Relaxed structures: TaSe2

Sheets with different numbers of (0001) layers were taken from layered TaSe2, stacked as in the bulk. Each sheet stands free in vacuum, and its atoms and in-plane lattice relaxed.

A sheet of TaSe2 (P63/mmc), 1 layer, relaxed in PBE+D3(BJ) (VASP):
3
Lattice="3.4557 0 0 -1.7278 2.9927 0 0 0 16.3549" pbc="T T F"
Se 0 1.995 6.51
Ta 0 0 8.177
Se 1.728 0.998 9.845

A sheet of TaSe2 (P63/mmc), 2 layers, relaxed in PBE+D3(BJ) (VASP):
6
Lattice="3.4406 0 0 -1.7203 2.9797 0 0 0 22.5062" pbc="T T F"
Se 0 1.986 6.512
Ta 0 0 8.193
Se 1.72 0.993 9.856
Se 0 1.986 12.646
Ta 0 0 14.316
Se 0 1.986 15.998

A sheet of TaSe2 (P63/mmc), 3 layers, relaxed in PBE+D3(BJ) (VASP):
9
Lattice="3.4366 0 0 -1.7183 2.9762 0 0 0 28.6592" pbc="T T F"
Se 0 1.984 6.531
Ta 0 0 8.215
Se 1.718 0.992 9.882
Se 0 1.984 12.657
Ta 0 0 14.33
Se 0 1.984 16.002
Se 1.718 0.992 18.778
Ta 0 0 20.444
Se 0 1.984 22.128

A sheet of TaSe2 (P63/mmc), 5 layers, relaxed in PBE+D3(BJ) (VASP):
15
Lattice="3.4354 0 0 -1.7177 2.9751 0 0 0 40.9635" pbc="T T F"
Se 0 1.983 6.547
Ta 0 0 8.232
Se 1.718 0.992 9.899
Se 0 1.983 12.676
Ta 0 0 14.35
Se 0 1.983 16.022
Se 1.718 0.992 18.809
Ta 0 0 20.482
Se 0 1.983 22.155
Se 1.718 0.992 24.941
Ta 0 0 26.613
Se 1.718 0.992 28.288
Se 0 1.983 31.065
Ta 0 0 32.731
Se 1.718 0.992 34.416
